Tetragonal Sr2MnRh4Sb3 from first principles

The starting structure is a calculated one from the Alexandria database (agm004539020).

Structure relaxed by r2SCAN in our DFT code. Relaxed separately: PBEsol (our DFT code) and the machine-learned potential MACE-MPA-0.

Computing times, on virtual CPUs of a shared Intel Xeon server
Method | k-points | One run
r2SCAN (our DFT code) | 8×8×3 | 2.6 min on 4 CPUs
r2SCAN (VASP) | 8×8×3 | not given
PBEsol (our DFT code) | 8×8×3 | 2.8 min on 1 CPU
r2SCAN (our DFT code, second run) | 8×8×3 | 3.6 min on 1 CPU
mBEEF (VASP) | 8×8×3 | not given
HSE06 (our DFT code) | 8×8×3 | 2 min on 16 CPUs
MACE-MPA-0 | n/a | under 1 s on 1 CPU
PBEsol+DMFT (w2dynamics) | 8×8×4 | not given
One run is the wall time to compute the 10-atom cell from scratch, at fixed geometry with those k-points, plus any analysis of its bands, orbitals and charges, which differs between methods. DMFT's k-points and times are for primitive cells, which can have fewer atoms, and one run covers its bands and all the iterations of its loop.

r2SCAN tends to overstate a metal's moments. The formation energy's elemental references include antiferromagnetic fcc Mn. The density of states is a broadened average over interpolated bands, and can be 20% or more from the value at the Fermi level itself. Bulk Sr2MnRh4Sb3 was computed with parallel spins. At its relaxed geometry under PBEsol, the lower of two antiparallel starts ends about 110 meV per magnetic atom lower, so the moment, gap and stability given are not the ground state's. The k-mesh alone can make changes of about 3% in the density of states, so its trend here is hardly resolved.

data_Sr2MnRh4Sb3
_symmetry_space_group_name_H-M 'P-4m2'
_symmetry_Int_Tables_number 115
_cell_length_a 4.392
_cell_length_b 4.392
_cell_length_c 11.022
_cell_angle_alpha 90
_cell_angle_beta 90
_cell_angle_gamma 90
loop_
_atom_site_label
_atom_site_fract_x
_atom_site_fract_y
_atom_site_fract_z
Mn1 0 0 0
Sr1 0 0.5 0.2463
Rh1 0.5 0.5 0.5
Rh2 0 0 0.5
Rh3 0.5 0 0.1309
Sb1 0.5 0.5 0
Sb2 0.5 0 0.3677

Method | Formation energy (eV/atom) | Bulk modulus (GPa) | Density of states within 0.4 eV of E_F (states/eV per atom) | Shear modulus (GPa)
r2SCAN | −0.736 | n/a | 0.60 | n/a
PBEsol | −0.578 | 108 | 0.66 | 36
MACE-MPA-0 | −0.642 | 84 | n/a | 30

The hybrid HISS in our DFT code has no result, as its electronic state failed the program's own checks.

At 0 K, PBEsol finds no imaginary vibration at the zone centre.